TaNb5Te6 (P-62m)

This crystal was built from NbS (P-6m2) by replacing S by Te, then replacing 16.7% of the Nb by Ta in an ordered pattern.

The geometry is from r2SCAN (500 eV cutoff) under symmetry constraints. Values from PBEsol and the machine-learned potential MACE-MPA-0 follow a separate relaxation.

Computing times, on virtual CPUs of a shared Intel Xeon server
Method | k-points | One run
r2SCAN | 6×6×4 | 2.2 min on 1 CPU
PBEsol | 6×6×4 | 73 s on 1 CPU
MACE-MPA-0 | n/a | under 1 s on 1 CPU
One run is the wall time to compute the 12-atom cell from scratch, at fixed geometry with those k-points, plus any analysis of its bands, orbitals and charges, which differs between methods.

The density of states is a broadened average over interpolated bands, and can be 20% or more from the value at the Fermi level itself.

data_TaNb5Te6
_symmetry_space_group_name_H-M 'P-62m'
_symmetry_Int_Tables_number 189
_cell_length_a 6.377
_cell_length_b 6.377
_cell_length_c 7.368
_cell_angle_alpha 90
_cell_angle_beta 90
_cell_angle_gamma 120
loop_
_atom_site_label
_atom_site_fract_x
_atom_site_fract_y
_atom_site_fract_z
Te1 0 0.6672 0.2494
Ta1 0 0 0
Nb1 0 0 0.5
Nb2 0.3333 0.6667 0
Nb3 0.3333 0.6667 0.5

At 0 K, r2SCAN finds no imaginary vibration at the zone centre. Its r2SCAN energy of mixing from NbTe and TaTe in the P-6m2 structure is −3 meV/atom.

Property | Method and value
Formation energy (eV/atom) | r2SCAN gives −0.141, PBEsol gives −0.156, MACE-MPA-0 gives −0.133
Volume per atom (Å³) | r2SCAN gives 21.63, PBEsol gives 20.96, MACE-MPA-0 gives 20.84
Bulk modulus (GPa) | PBEsol gives 134, MACE-MPA-0 gives 141
Density of states within 0.4 eV of E_F (states/eV per atom) | r2SCAN gives 0.65, PBEsol gives 0.69
Shear modulus (GPa) | PBEsol gives 71, MACE-MPA-0 gives 59
Debye temperature from elasticity (K) | PBEsol gives 331, MACE-MPA-0 gives 303

It has no band gap in r2SCAN, and the states at the Fermi level are mainly Nb d.